Relaxed structures: MgPbSn2Te4

The Sn and Pb atoms of MgPbSn2Te4 were arranged in different patterns on the sites that they share. All patterns used one cell of 16 atoms with 6 of these sites, and the atoms and the lattice relaxed.

MgPbSn2Te4 (P2/m), relaxed in r2SCAN (VASP):
{"group": "P2/m", "cell": {"a": 7.718, "b": 4.476, "c": 7.772, "beta": 109.39}, "sites": [["Mg", "1f", 0, 0.5, 0.5], ["Pb", "1a", 0, 0, 0], ["Sn", "1e", 0.5, 0.5, 0], ["Sn", "1g", 0.5, 0, 0.5], ["Te", "2m", 0.2387, 0, 0.7332], ["Te", "2n", 0.2472, 0.5, 0.2637]]}

MgPbSn2Te4 (P2/m), relaxed in GAM (VASP):
{"group": "P2/m", "cell": {"a": 7.985, "b": 4.626, "c": 8.016, "beta": 109.36}, "sites": [["Mg", "1f", 0, 0.5, 0.5], ["Pb", "1a", 0, 0, 0], ["Sn", "1e", 0.5, 0.5, 0], ["Sn", "1g", 0.5, 0, 0.5], ["Te", "2m", 0.2354, 0, 0.7306], ["Te", "2n", 0.2446, 0.5, 0.265]]}

MgPbSn2Te4 (Imma), Imma order with 62% unlike pairs, relaxed in PBEsol (VASP):
{"group": "Imma", "cell": {"a": 8.858, "b": 12.501, "c": 8.837}, "sites": [["Mg", "4c", 0.25, 0.25, 0.25], ["Pb", "4a", 0, 0, 0], ["Sn", "4b", 0, 0, 0.5], ["Sn", "4d", 0.25, 0.25, 0.75], ["Te", "4e", 0, 0.25, 0.0141], ["Te", "4e", 0, 0.25, 0.4874], ["Te", "8g", 0.25, 0.0074, 0.25]]}

MgPbSn2Te4 (Imma), Imma order with 62% unlike pairs, relaxed in GAM (VASP):
{"group": "Imma", "cell": {"a": 9.256, "b": 13.059, "c": 9.253}, "sites": [["Mg", "4d", 0.25, 0.25, 0.75], ["Pb", "4a", 0, 0, 0], ["Sn", "4b", 0, 0, 0.5], ["Sn", "4c", 0.25, 0.25, 0.25], ["Te", "4e", 0, 0.25, 0.5159], ["Te", "4e", 0, 0.25, 0.982], ["Te", "8g", 0.25, 0.0102, 0.75]]}

MgPbSn2Te4 (Cmmm), relaxed in GAM (VASP):
{"group": "Cmmm", "cell": {"a": 9.237, "b": 13.033, "c": 4.607}, "sites": [["Mg", "2c", 0, 0.5, 0.5], ["Pb", "2d", 0, 0, 0.5], ["Sn", "4e", 0.25, 0.25, 0], ["Te", "4g", 0.2288, 0.5, 0], ["Te", "4j", 0, 0.2612, 0.5]]}

MgPbSn2Te4 (Imma), Imma order with 46% unlike pairs, relaxed in r2SCAN (VASP):
{"group": "Imma", "cell": {"a": 8.947, "b": 8.959, "c": 12.643}, "sites": [["Mg", "4b", 0, 0, 0.5], ["Pb", "4c", 0.25, 0.25, 0.25], ["Sn", "4a", 0, 0, 0], ["Sn", "4d", 0.25, 0.25, 0.75], ["Te", "8h", 0, 0.0055, 0.7418], ["Te", "8i", 0.236, 0.25, 0.5027]]}

MgPbSn2Te4 (Imma), Imma order with 46% unlike pairs, relaxed in PBEsol (VASP):
{"group": "Imma", "cell": {"a": 8.831, "b": 8.852, "c": 12.497}, "sites": [["Mg", "4b", 0, 0, 0.5], ["Pb", "4c", 0.25, 0.25, 0.25], ["Sn", "4a", 0, 0, 0], ["Sn", "4d", 0.25, 0.25, 0.75], ["Te", "8h", 0, 0.0056, 0.7428], ["Te", "8i", 0.2367, 0.25, 0.5028]]}

MgPbSn2Te4 (Imma), Imma order with 46% unlike pairs, relaxed in GAM (VASP):
{"group": "Imma", "cell": {"a": 9.247, "b": 9.256, "c": 13.055}, "sites": [["Mg", "4a", 0, 0, 0], ["Pb", "4c", 0.25, 0.25, 0.25], ["Sn", "4b", 0, 0, 0.5], ["Sn", "4d", 0.25, 0.25, 0.75], ["Te", "8h", 0, 0.0048, 0.7602], ["Te", "8i", 0.2331, 0.25, 0.9976]]}
